Hexagonal NbPdGa from first principles

The starting structure is a calculated one from the Alexandria database (agm001267696).

Structure relaxed by r2SCAN in our DFT code. Relaxed separately: the hybrid HSE06 (our DFT code).

Computing times, on virtual CPUs of a shared AMD EPYC server
Method | k-points | One run
r2SCAN (our DFT code) | 10×10×13 | 32 s on 1 CPU
r2SCAN+SOC (our DFT code) | 10×10×13 | 42 s on 1 CPU
HSE06 (our DFT code) | 8×8×11 | 39 s on 2 CPUs
RPA@r2SCAN (VASP) | n/a | not given
PBEsol+DMFT (w2dynamics) | 22×16×16 | not given
One run is the wall time to compute the 3-atom cell from scratch, at fixed geometry with those k-points, plus any analysis of its bands, orbitals and charges, which differs between methods. The RPA's time for a cell covers about twenty starts of its program, on the primitive cell and several k-meshes, which count as one run. DMFT's k-points and times are for primitive cells, which can have fewer atoms, and one run covers its bands and all the iterations of its loop.

The plasma energy is the unscreened one, from the bands' slopes on the Fermi surface, which was sampled on a fine grid of its own, and not on the k-mesh. It is not the plasmon's energy, which is shifted by transitions between bands. Among metals that have been measured, Drude fits to optical data mostly come within 10% of such values for simple and noble metals. They are up to about 40% lower for transition metals and their compounds, and lower still for strongly correlated ones. The mean over directions is a root mean square, and can be far from the value in any one direction: here the values in the basal plane and along c differ by a factor of up to 1.5. The resistivity is only the part that phonons cause in a perfect, ordered crystal, by the Boltzmann equation with harmonic phonons and no thermal expansion. ABINIT's is scaled to our DFT code's PBEsol plasma energy. In tests, half of 74 compounds measured 1.1 to 2 times r2SCAN's value, or 1.2 to 2.1 times PBEsol's, in part from their defects. A quarter measured more, carbides often several times as much, and a few about a third less than was computed. With a mean free path under about 3 nm a real metal's resistivity begins to saturate. That is left out, and may be why PBEsol puts titanium's and vanadium's about 25% high. Vanadium's is 60% high in r2SCAN, which makes its coupling too strong. The mean over directions is the inverse of the mean conductivity, and is near a polycrystal's value. HSE06 tends to make a metal's bands too wide and its moments too large, so a GGA is often nearer to measurement.

The crystal is hexagonal (P-6m2). Its primitive cell in extended XYZ format, in Å:
3
Lattice="4.3681 0 0 -2.184 3.7828 0 0 0 2.8552" pbc="T T T"
Ga 2.184 1.261 1.428
Nb 0 0 0
Pd 0 2.522 1.428

Property | r2SCAN | HSE06
Formation energy (eV/atom) | −0.440 | −0.521
Volume per atom (Å³) | 15.73 | 15.67
Resistivity from phonons at 300 K (mean over directions), in μΩ cm | 93.5 | n/a
Drude plasma energy (mean over directions), in eV | 2.70 | n/a

It has no band gap in r2SCAN, and the states at the Fermi level are mainly Nb d and Pd d. It has none in HSE06 either. PBEsol in our DFT code disagrees on the resistivity from phonons at 300 K (mean over directions), giving 60.8 μΩ cm. Dynamical mean-field theory (PBEsol+DMFT in w2dynamics; U = 3 eV and J = 0.48 eV on Nb d; U = 5.1 eV and J = 0.7 eV on Pd d) describes the paramagnet at 600 K. Such results depend on U and J. The paramagnet is a Fermi liquid. It has a mass enhancement of 1.1 and no large unscreened d moment.

At 0 K, r2SCAN finds no imaginary vibration in a supercell of 240 atoms. The RPA's numerical error is about 5 meV per atom in a crystal with a clear gap and 15 in one without, or at times three times that, so it doesn't resolve smaller differences. In RPA@r2SCAN (VASP), at the r2SCAN geometry, this crystal's formation energy from the elements is −0.480 eV/atom.